Relaxed structures: C6H10N2O4

Hydrostatic pressure was applied to C6H10N2O4. The atoms and the lattice relaxed at each pressure.

C6H10N2O4 (Ibam), relaxed in r2SCAN+D4:
{"group": "Ibam", "cell": {"a": 8.268, "b": 12.237, "c": 6.793}, "sites": [["C", "8j", 0.0787, 0.105, 0], ["C", "8j", 0.09, 0.101, 0.5], ["C", "8j", 0.1741, 0.0018, 0.5], ["H", "8j", 0.1584, 0.1764, 0.5], ["H", "16k", 0.0698, 0.296, 0.1611], ["H", "16k", 0.0732, 0.3946, 0.3359], ["N", "8g", 0, 0.3455, 0.25], ["O", "8j", 0.1606, 0.1924, 0], ["O", "8j", 0.1738, 0.4952, 0.5]]}

C6H10N2O4 (Ibam), relaxed in HSE06+D3(BJ):
{"group": "Ibam", "cell": {"a": 8.29, "b": 12.222, "c": 6.917}, "sites": [["C", "8j", 0.0748, 0.1062, 0], ["C", "8j", 0.0927, 0.0996, 0.5], ["C", "8j", 0.1733, 0.0006, 0], ["H", "8j", 0.1631, 0.1741, 0.5], ["H", "16k", 0.0682, 0.2961, 0.1614], ["H", "16k", 0.0739, 0.3945, 0.3337], ["N", "8g", 0, 0.3458, 0.25], ["O", "8j", 0.1533, 0.1942, 0], ["O", "8j", 0.1763, 0.4904, 0.5]]}

C6H10N2O4 (Ibam), at 1.5 GPa, relaxed in r2SCAN+D3(BJ):
{"group": "Ibam", "cell": {"a": 8.189, "b": 12.137, "c": 6.564}, "sites": [["C", "8j", 0.082, 0.1046, 0], ["C", "8j", 0.0882, 0.1028, 0.5], ["C", "8j", 0.1752, 0.0039, 0.5], ["H", "8j", 0.1555, 0.1795, 0.5], ["H", "16k", 0.0721, 0.2952, 0.1599], ["H", "16k", 0.0729, 0.3949, 0.3394], ["N", "8g", 0, 0.3451, 0.25], ["O", "8j", 0.1674, 0.1915, 0], ["O", "8j", 0.1713, 0.4986, 0.5]]}

C6H10N2O4 (Ibam), at 1.5 GPa, relaxed in rVV10:
{"group": "Ibam", "cell": {"a": 8.265, "b": 12.205, "c": 6.644}, "sites": [["C", "8j", 0.0814, 0.1049, 0], ["C", "8j", 0.0882, 0.1025, 0.5], ["C", "8j", 0.1746, 0.0033, 0.5], ["H", "8j", 0.1559, 0.1791, 0.5], ["H", "16k", 0.0719, 0.2959, 0.1597], ["H", "16k", 0.0732, 0.3958, 0.3393], ["N", "8g", 0, 0.3459, 0.25], ["O", "8j", 0.1661, 0.1928, 0], ["O", "8j", 0.1715, 0.4984, 0.5]]}

C6H10N2O4 (Ibam), at 1.5 GPa, relaxed in r2SCAN+D4:
{"group": "Ibam", "cell": {"a": 8.195, "b": 12.144, "c": 6.586}, "sites": [["C", "8j", 0.0817, 0.1046, 0], ["C", "8j", 0.0884, 0.1027, 0.5], ["C", "8j", 0.1751, 0.0037, 0.5], ["H", "8j", 0.1558, 0.1792, 0.5], ["H", "16k", 0.0719, 0.2952, 0.1601], ["H", "16k", 0.0729, 0.3948, 0.339], ["N", "8g", 0, 0.345, 0.25], ["O", "8j", 0.1668, 0.1916, 0], ["O", "8j", 0.1715, 0.4983, 0.5]]}

C6H10N2O4 (Ibam), at 1.5 GPa, relaxed in HSE06+D3(BJ):
{"group": "Ibam", "cell": {"a": 8.207, "b": 12.124, "c": 6.682}, "sites": [["C", "8j", 0.0785, 0.1057, 0], ["C", "8j", 0.0906, 0.1016, 0.5], ["C", "8j", 0.1745, 0.0017, 0.5], ["H", "8j", 0.1597, 0.1775, 0.5], ["H", "16k", 0.0706, 0.2955, 0.1603], ["H", "16k", 0.0735, 0.395, 0.3373], ["N", "8g", 0, 0.3455, 0.25], ["O", "8j", 0.161, 0.1931, 0], ["O", "8j", 0.1736, 0.4944, 0.5]]}

C6H10N2O4 (Ibam), at 3 GPa, relaxed in r2SCAN+D3(BJ):
{"group": "Ibam", "cell": {"a": 8.134, "b": 12.059, "c": 6.414}, "sites": [["C", "8j", 0.084, 0.1044, 0], ["C", "8j", 0.0871, 0.1041, 0.5], ["C", "8j", 0.1758, 0.0051, 0.5], ["H", "8j", 0.1538, 0.1816, 0.5], ["H", "16k", 0.0727, 0.3949, 0.3417], ["H", "16k", 0.0736, 0.2944, 0.1591], ["N", "8g", 0, 0.3444, 0.25], ["O", "8j", 0.1697, 0.4993, 0], ["O", "8j", 0.1718, 0.191, 0]]}

C6H10N2O4 (Ibam), at 3 GPa, relaxed in rVV10:
{"group": "Ibam", "cell": {"a": 8.208, "b": 12.131, "c": 6.486}, "sites": [["C", "8j", 0.0837, 0.1046, 0], ["C", "8j", 0.087, 0.1038, 0.5], ["C", "8j", 0.1753, 0.0047, 0.5], ["H", "8j", 0.154, 0.1812, 0.5], ["H", "16k", 0.073, 0.3958, 0.3416], ["H", "16k", 0.0734, 0.2951, 0.1589], ["N", "8g", 0, 0.3453, 0.25], ["O", "8j", 0.1698, 0.4993, 0], ["O", "8j", 0.1708, 0.1922, 0]]}

C6H10N2O4 (Ibam), at 3 GPa, relaxed in r2SCAN+D4:
{"group": "Ibam", "cell": {"a": 8.139, "b": 12.065, "c": 6.431}, "sites": [["C", "8j", 0.0838, 0.1044, 0], ["C", "8j", 0.0873, 0.104, 0.5], ["C", "8j", 0.1757, 0.005, 0.5], ["H", "8j", 0.154, 0.1813, 0.5], ["H", "16k", 0.0727, 0.3948, 0.3413], ["H", "16k", 0.0734, 0.2945, 0.1592], ["N", "8g", 0, 0.3445, 0.25], ["O", "8j", 0.1699, 0.4996, 0], ["O", "8j", 0.1712, 0.1911, 0]]}

C6H10N2O4 (Ibam), at 3 GPa, relaxed in HSE06+D3(BJ):
{"group": "Ibam", "cell": {"a": 8.144, "b": 12.041, "c": 6.509}, "sites": [["C", "8j", 0.0812, 0.1053, 0], ["C", "8j", 0.0891, 0.1032, 0.5], ["C", "8j", 0.1753, 0.0035, 0.5], ["H", "8j", 0.1572, 0.1801, 0.5], ["H", "16k", 0.0724, 0.2947, 0.1595], ["H", "16k", 0.0732, 0.3951, 0.34], ["N", "8g", 0, 0.3449, 0.25], ["O", "8j", 0.1666, 0.1923, 0], ["O", "8j", 0.1716, 0.4973, 0.5]]}

C6H10N2O4 (Ibam), at 4.5 GPa, relaxed in r2SCAN+D3(BJ):
{"group": "Ibam", "cell": {"a": 8.09, "b": 11.991, "c": 6.291}, "sites": [["C", "8j", 0.0856, 0.1043, 0], ["C", "8j", 0.0864, 0.1051, 0.5], ["C", "8j", 0.1763, 0.0061, 0.5], ["H", "8j", 0.1526, 0.1832, 0.5], ["H", "16k", 0.0727, 0.395, 0.3434], ["H", "16k", 0.0748, 0.2938, 0.1583], ["N", "8g", 0, 0.344, 0.25], ["O", "8j", 0.1685, 0.4978, 0], ["O", "8j", 0.1751, 0.1907, 0]]}

C6H10N2O4 (Ibam), at 4.5 GPa, relaxed in rVV10:
{"group": "Ibam", "cell": {"a": 8.163, "b": 12.068, "c": 6.357}, "sites": [["C", "8j", 0.0853, 0.1045, 0], ["C", "8j", 0.0862, 0.1048, 0.5], ["C", "8j", 0.1758, 0.0057, 0.5], ["H", "8j", 0.1526, 0.1828, 0.5], ["H", "16k", 0.0729, 0.3957, 0.3434], ["H", "16k", 0.0747, 0.2944, 0.1581], ["N", "8g", 0, 0.3447, 0.25], ["O", "8j", 0.1686, 0.4977, 0], ["O", "8j", 0.1743, 0.1917, 0]]}

C6H10N2O4 (Ibam), at 4.5 GPa, relaxed in r2SCAN+D4:
{"group": "Ibam", "cell": {"a": 8.095, "b": 11.998, "c": 6.306}, "sites": [["C", "8j", 0.0853, 0.1043, 0], ["C", "8j", 0.0865, 0.105, 0.5], ["C", "8j", 0.1762, 0.0059, 0.5], ["H", "8j", 0.1528, 0.183, 0.5], ["H", "16k", 0.0726, 0.3949, 0.3431], ["H", "16k", 0.0745, 0.2939, 0.1584], ["N", "8g", 0, 0.344, 0.25], ["O", "8j", 0.1686, 0.498, 0], ["O", "8j", 0.1746, 0.1908, 0]]}

C6H10N2O4 (Ibam), at 4.5 GPa, relaxed in HSE06+D3(BJ):
{"group": "Ibam", "cell": {"a": 8.094, "b": 11.971, "c": 6.369}, "sites": [["C", "8j", 0.0832, 0.1051, 0], ["C", "8j", 0.0881, 0.1044, 0.5], ["C", "8j", 0.1759, 0.0047, 0.5], ["H", "8j", 0.1555, 0.1821, 0.5], ["H", "16k", 0.073, 0.3951, 0.3421], ["H", "16k", 0.0738, 0.2941, 0.1588], ["N", "8g", 0, 0.3445, 0.25], ["O", "8j", 0.1701, 0.4993, 0.5], ["O", "8j", 0.1707, 0.1917, 0]]}
